Relaxed structures: Al3N2P

In Al3N2P, one Al atom in 36 (site 5 of 6) was replaced by Si or Ge. All runs used one cell of 72 atoms, in which the atoms and the lattice relaxed.

Al3N2P (Cm), relaxed in r2SCAN:
{"group": "Cm", "cell": {"a": 12.455, "b": 3.34, "c": 7.97, "beta": 105.35}, "sites": [["Al", "2a", 0.0649, 0, 0.6342], ["Al", "2a", 0.1235, 0, 0.1953], ["Al", "2a", 0.2026, 0.5, 0.9239], ["Al", "2a", 0.2727, 0.5, 0.5647], ["Al", "2a", 0.3694, 0, 0.3115], ["Al", "2a", 0.4581, 0, 0.8722], ["N", "2a", 0.0974, 0.5, 0.0561], ["N", "2a", 0.1505, 0.5, 0.6829], ["N", "2a", 0.2539, 0, 0.4207], ["N", "2a", 0.4366, 0.5, 0.7352], ["P", "2a", 0.3196, 0, 0.0149], ["P", "2a", 0.4907, 0.5, 0.3485]]}

Al3N2P (Cm), relaxed in PBEsol:
{"group": "Cm", "cell": {"a": 12.466, "b": 3.333, "c": 7.979, "beta": 105.53}, "sites": [["Al", "2a", 0.0648, 0, 0.6338], ["Al", "2a", 0.1245, 0, 0.1944], ["Al", "2a", 0.2027, 0.5, 0.9237], ["Al", "2a", 0.2726, 0.5, 0.5655], ["Al", "2a", 0.3689, 0, 0.314], ["Al", "2a", 0.4582, 0, 0.8712], ["N", "2a", 0.0975, 0.5, 0.0558], ["N", "2a", 0.1503, 0.5, 0.6825], ["N", "2a", 0.2527, 0, 0.4214], ["N", "2a", 0.4357, 0.5, 0.7337], ["P", "2a", 0.3211, 0, 0.017], ["P", "2a", 0.4912, 0.5, 0.3469]]}

Al3N2P (Cm), relaxed in r2SCAN+D3(BJ)-ATM+SOC:
{"group": "Cm", "cell": {"a": 12.419, "b": 3.331, "c": 7.947, "beta": 105.38}, "sites": [["Al", "2a", 0.0649, 0, 0.634], ["Al", "2a", 0.1239, 0, 0.1953], ["Al", "2a", 0.2026, 0.5, 0.9239], ["Al", "2a", 0.2728, 0.5, 0.5649], ["Al", "2a", 0.3693, 0, 0.3119], ["Al", "2a", 0.4581, 0, 0.872], ["N", "2a", 0.0974, 0.5, 0.0561], ["N", "2a", 0.1505, 0.5, 0.6828], ["N", "2a", 0.2537, 0, 0.4209], ["N", "2a", 0.4363, 0.5, 0.7348], ["P", "2a", 0.3198, 0, 0.0152], ["P", "2a", 0.4908, 0.5, 0.3481]]}

Al3N2P (Cm), relaxed in HSE06:
{"group": "Cm", "cell": {"a": 12.444, "b": 3.333, "c": 7.961, "beta": 105.43}, "sites": [["Al", "2a", 0.065, 0, 0.6342], ["Al", "2a", 0.1236, 0, 0.195], ["Al", "2a", 0.2027, 0.5, 0.9239], ["Al", "2a", 0.2725, 0.5, 0.5648], ["Al", "2a", 0.369, 0, 0.3123], ["Al", "2a", 0.4584, 0, 0.8717], ["N", "2a", 0.0976, 0.5, 0.056], ["N", "2a", 0.1505, 0.5, 0.683], ["N", "2a", 0.2534, 0, 0.4207], ["N", "2a", 0.4365, 0.5, 0.7347], ["P", "2a", 0.3202, 0, 0.0154], ["P", "2a", 0.4907, 0.5, 0.3482]]}

Si substituting for Al (site 5 of 6) in Al3N2P (Cm), 1 in 36, relaxed in r2SCAN:
72
Lattice="0 -10.0362 0 -4.1604 -5.0181 -7.6453 8.3013 -5.0181 -7.7416" pbc="T T T"
Al 4.388 -18.401 -14.395
Al 4.388 -15.054 -14.395
Al 4.383 -11.709 -14.397
N 4.386 -16.727 -13.362
N 4.379 -13.384 -13.357
N 4.379 -10.033 -13.357
N 1.612 -18.401 -12.93
N 1.612 -15.053 -12.93
N 1.61 -11.709 -12.928
Al 2.57 -16.727 -12.57
Al 2.572 -13.381 -12.562
Al 2.572 -10.037 -12.562
N 6.008 -15.056 -10.97
N 6.008 -8.362 -10.97
N -0.219 -16.727 -10.915
N -0.225 -13.387 -10.908
N 6.009 -11.709 -10.948
N -0.225 -10.031 -10.908
P 2.93 -16.727 -10.379
P 2.9 -13.371 -10.358
P 2.9 -10.046 -10.358
Al 4.352 -15.042 -10.1
Al 4.354 -11.709 -10.087
Al 4.352 -8.376 -10.1
Al 7.151 -15.059 -9.231
Al 0.912 -13.414 -9.195
Al 7.162 -11.709 -9.232
Al 0.912 -10.003 -9.195
Al 7.151 -8.359 -9.231
Al 0.951 -6.691 -9.206
N 7.211 -13.381 -8.162
N 7.211 -10.037 -8.162
N 7.203 -6.691 -8.163
N 0.976 -15.07 -8.122
N 0.874 -11.709 -8.051
N 0.976 -8.348 -8.122
P 4.356 -15.054 -7.822
P 4.332 -11.709 -7.806
P 4.356 -8.364 -7.822
P -1.908 -6.691 -7.784
P -1.836 -13.364 -7.744
P -1.836 -10.054 -7.744
Al 5.624 -13.379 -7.136
Si -0.63 -11.709 -7.101
Al 5.624 -10.039 -7.136
Al -0.587 -8.328 -7.084
Al 5.625 -6.691 -7.134
Al -0.587 -5.053 -7.084
Al 2.32 -11.709 -6.678
Al 2.339 -8.357 -6.714
Al 2.339 -5.025 -6.714
N 2.314 -13.387 -5.662
N 2.314 -10.03 -5.662
N 2.321 -6.691 -5.658
N -0.458 -11.709 -5.35
N -0.459 -8.35 -5.237
N -0.459 -5.031 -5.237
Al 0.517 -10.004 -4.896
Al 0.518 -6.691 -4.866
Al 0.517 -3.377 -4.896
Al 4.007 -10.036 -4.376
Al 4.003 -6.691 -4.376
Al 4.007 -3.346 -4.376
Al -2.288 -11.709 -4.325
Al -2.233 -8.358 -4.321
Al -2.233 -5.024 -4.321
P 0.831 -10.043 -2.685
P 0.849 -6.691 -2.661
P 0.831 -3.339 -2.685
Al 2.279 -8.369 -2.413
Al 2.279 -5.012 -2.413
Al 2.283 -1.673 -2.419

Ge substituting for Al (site 5 of 6) in Al3N2P (Cm), 1 in 36, relaxed in r2SCAN:
72
Lattice="0 -10.0375 0 -4.1601 -5.0188 -7.6653 8.3112 -5.0188 -7.7677" pbc="T T T"
Al 4.385 -18.405 -14.43
Al 4.385 -15.054 -14.43
Al 4.396 -11.71 -14.437
N 4.402 -16.729 -13.399
N 4.386 -13.385 -13.395
N 4.386 -10.036 -13.395
N 1.618 -18.4 -12.972
N 1.618 -15.058 -12.972
N 1.616 -11.71 -12.97
Al 2.58 -16.729 -12.609
Al 2.579 -13.383 -12.605
Al 2.579 -10.038 -12.605
N 6.018 -15.054 -10.987
N 6.022 -11.71 -10.98
N 6.018 -8.367 -10.987
N -0.211 -16.729 -10.946
N -0.212 -13.389 -10.95
N -0.212 -10.032 -10.95
P 2.934 -16.729 -10.414
P 2.919 -13.377 -10.405
P 2.919 -10.044 -10.405
Al 4.36 -15.048 -10.121
Al 4.364 -11.71 -10.119
Al 4.36 -8.373 -10.121
Al 7.165 -15.059 -9.258
Al 7.173 -11.71 -9.26
Al 7.165 -8.362 -9.258
Al 0.938 -13.414 -9.237
Al 0.938 -10.007 -9.237
Al 0.959 -6.692 -9.231
N 7.214 -13.382 -8.188
N 7.214 -10.039 -8.188
N 7.213 -6.692 -8.189
N 0.982 -15.068 -8.146
N 0.931 -11.71 -8.135
N 0.982 -8.353 -8.146
P 4.358 -15.056 -7.841
P -1.88 -13.439 -7.795
P 4.339 -11.71 -7.836
P -1.88 -9.982 -7.795
P 4.358 -8.365 -7.841
P -1.901 -6.692 -7.8
Al 5.629 -13.379 -7.16
Al 5.629 -10.042 -7.16
Al 5.634 -6.692 -7.158
Ge -0.7 -11.71 -7.144
Al -0.574 -8.323 -7.096
Al -0.574 -5.061 -7.096
Al 2.322 -11.71 -6.716
Al 2.34 -8.362 -6.732
Al 2.34 -5.022 -6.732
N 2.31 -13.383 -5.684
N 2.31 -10.038 -5.684
N 2.322 -6.692 -5.676
N -0.466 -11.71 -5.275
N -0.453 -8.358 -5.248
N -0.453 -5.026 -5.248
Al 0.52 -10.015 -4.891
Al 0.524 -6.692 -4.874
Al 0.52 -3.368 -4.891
Al 4.012 -10.041 -4.394
Al 4.012 -6.692 -4.397
Al 4.012 -3.343 -4.394
Al -2.275 -11.71 -4.309
Al -2.233 -8.361 -4.328
Al -2.233 -5.022 -4.328
P 0.839 -10.043 -2.682
P 0.853 -6.692 -2.667
P 0.839 -3.341 -2.682
Al 2.29 -8.37 -2.441
Al 2.29 -5.014 -2.441
Al 2.293 -1.673 -2.421

Ge substituting for Al (site 5 of 6) in Al3N2P (Cm), 1 in 36, relaxed in r2SCAN+D3(BJ)-ATM+SOC:
72
Lattice="0 -10.0062 0 -4.1414 -5.0031 -7.6287 8.2987 -5.0031 -7.7441" pbc="T T T"
Al 4.389 -18.35 -14.373
Al 4.389 -15.004 -14.373
Al 4.399 -11.674 -14.381
N 4.409 -16.677 -13.347
N 4.396 -13.341 -13.337
N 4.396 -10.007 -13.337
N 1.632 -18.343 -12.918
N 1.632 -15.011 -12.918
N 1.63 -11.674 -12.917
Al 2.588 -16.677 -12.559
Al 2.587 -13.341 -12.554
Al 2.587 -10.007 -12.554
N -0.19 -16.677 -10.903
N 6.018 -15.01 -10.949
N -0.194 -13.35 -10.91
N 6.022 -11.674 -10.948
N -0.194 -9.998 -10.91
N 6.018 -8.338 -10.949
P 2.936 -16.677 -10.369
P 2.918 -13.335 -10.357
P 2.918 -10.013 -10.357
Al 4.36 -15.001 -10.092
Al 4.366 -11.674 -10.09
Al 4.36 -8.347 -10.092
Al 7.153 -15.01 -9.225
Al 0.941 -13.371 -9.199
Al 7.159 -11.674 -9.229
Al 0.941 -9.977 -9.199
Al 7.153 -8.338 -9.225
Al 0.965 -6.671 -9.191
N 7.201 -13.338 -8.161
N 7.201 -10.009 -8.161
N 7.201 -6.671 -8.165
N 0.986 -15.02 -8.112
N 0.936 -11.674 -8.101
N 0.986 -8.328 -8.112
P 4.351 -15.01 -7.816
P -1.874 -13.4 -7.763
P 4.329 -11.674 -7.811
P -1.874 -9.948 -7.763
P 4.351 -8.338 -7.816
P -1.892 -6.671 -7.767
Al 5.618 -13.337 -7.137
Ge -0.701 -11.674 -7.117
Al 5.618 -10.011 -7.137
Al -0.568 -8.295 -7.067
Al 5.625 -6.671 -7.137
Al -0.568 -5.046 -7.067
Al 2.322 -11.674 -6.685
Al 2.342 -8.334 -6.704
Al 2.342 -5.008 -6.704
N 2.316 -13.344 -5.655
N 2.316 -10.004 -5.655
N 2.33 -6.671 -5.646
N -0.458 -11.674 -5.25
N -0.444 -8.331 -5.222
N -0.444 -5.011 -5.222
Al 0.525 -9.985 -4.869
Al 0.531 -6.671 -4.85
Al 0.525 -3.357 -4.869
Al 4.013 -10.012 -4.383
Al 4.015 -6.671 -4.382
Al 4.013 -3.33 -4.383
Al -2.262 -11.674 -4.293
Al -2.219 -8.339 -4.308
Al -2.219 -5.003 -4.308
P 0.837 -10.013 -2.667
P 0.837 -3.329 -2.667
P 0.851 -6.671 -2.65
Al 2.29 -8.344 -2.442
Al 2.29 -4.998 -2.442
Al 2.294 -1.668 -2.423
